Relaxed structures: BeInAlTeSe3

Hydrostatic pressure was applied to BeInAlTeSe3. The atoms and the lattice relaxed at each pressure.

BeInAlTeSe3 (P1), relaxed in r2SCAN:
7
Lattice="-2.902 2.8651 5.5463 2.7907 -2.7939 5.4493 2.9795 2.8714 -5.5084" pbc="T T T"
Se 4.317 1.351 -1.3
Be 5.697 0.134 0.002
Se 1.267 1.477 1.2
In 2.831 0.007 2.699
Al 0.072 2.924 2.718
Te -1.356 1.507 4.391
Se 1.547 1.506 6.692

BeInAlTeSe3 (P1), relaxed in r2SCAN+D3(BJ)-ATM:
7
Lattice="-2.8824 2.8463 5.5156 2.7783 -2.7819 5.426 2.9585 2.8581 -5.4813" pbc="T T T"
Se 4.281 1.354 -1.279
Be 5.664 0.133 0.005
Se 1.271 1.475 1.185
In 2.815 0.003 2.687
Al 0.074 2.907 2.703
Te -1.339 1.489 4.374
Se 1.535 1.483 6.651

BeInAlTeSe3 (P1), at 1.5 GPa, relaxed in r2SCAN:
7
Lattice="-2.8626 2.8273 5.4855 2.7661 -2.7703 5.4037 2.9376 2.8453 -5.4551" pbc="T T T"
Se 4.245 1.356 -1.258
Be 5.631 0.133 0.008
Se 1.275 1.473 1.17
In 2.798 -0.002 2.676
Al 0.076 2.89 2.689
Te -1.323 1.472 4.355
Se 1.525 1.461 6.611

BeInAlTeSe3 (P1), at 1.5 GPa, relaxed in PBEsol:
7
Lattice="-2.8244 2.7953 5.4198 2.7424 -2.7476 5.3503 2.9007 2.824 -5.3941" pbc="T T T"
Se 4.171 1.375 -1.197
Be 5.572 0.135 0.014
Se 1.294 1.476 1.118
In 2.767 -0.006 2.652
Al 0.083 2.863 2.659
Te -1.284 1.429 4.337
Se 1.496 1.421 6.502

BeInAlTeSe3 (P1), at 3 GPa, relaxed in r2SCAN:
7
Lattice="-2.8287 2.7944 5.433 2.7445 -2.7502 5.3643 2.9008 2.8224 -5.4093" pbc="T T T"
Se 4.182 1.359 -1.222
Be 5.573 0.131 0.013
Se 1.282 1.468 1.145
In 2.768 -0.011 2.656
Al 0.08 2.861 2.663
Te -1.296 1.443 4.323
Se 1.506 1.422 6.54

BeInAlTeSe3 (P1), at 3 GPa, relaxed in PBEsol:
7
Lattice="-2.7892 2.7608 5.3681 2.721 -2.728 5.3135 2.8616 2.8006 -5.3503" pbc="T T T"
Se 4.104 1.378 -1.159
Be 5.511 0.133 0.02
Se 1.303 1.471 1.093
In 2.735 -0.018 2.633
Al 0.088 2.832 2.633
Te -1.256 1.399 4.304
Se 1.477 1.378 6.433

BeInAlTeSe3 (P1), at 6 GPa, relaxed in r2SCAN:
7
Lattice="-2.7724 2.7384 5.3492 2.7064 -2.7157 5.301 2.8384 2.7819 -5.3366" pbc="T T T"
Se 4.074 1.36 -1.164
Be 5.472 0.129 0.021
Se 1.294 1.46 1.105
In 2.715 -0.029 2.623
Al 0.086 2.81 2.622
Te -1.253 1.394 4.271
Se 1.473 1.355 6.428

BeInAlTeSe3 (P1), at 6 GPa, relaxed in PBEsol:
7
Lattice="-2.7331 2.7038 5.2896 2.6822 -2.6939 5.2557 2.797 2.7581 -5.2837" pbc="T T T"
Se 3.992 1.379 -1.101
Be 5.406 0.13 0.027
Se 1.315 1.462 1.056
In 2.679 -0.041 2.601
Al 0.095 2.781 2.594
Te -1.214 1.351 4.252
Se 1.444 1.307 6.328

BeInAlTeSe3 (P1), at 6 GPa, relaxed in r2SCAN+D3(BJ)-ATM:
7
Lattice="-2.7593 2.7252 5.3267 2.6968 -2.7073 5.2828 2.8235 2.7716 -5.3167" pbc="T T T"
Se 4.048 1.36 -1.15
Be 5.447 0.128 0.022
Se 1.296 1.458 1.095
In 2.702 -0.034 2.613
Al 0.087 2.798 2.611
Te -1.243 1.383 4.256
Se 1.465 1.339 6.397
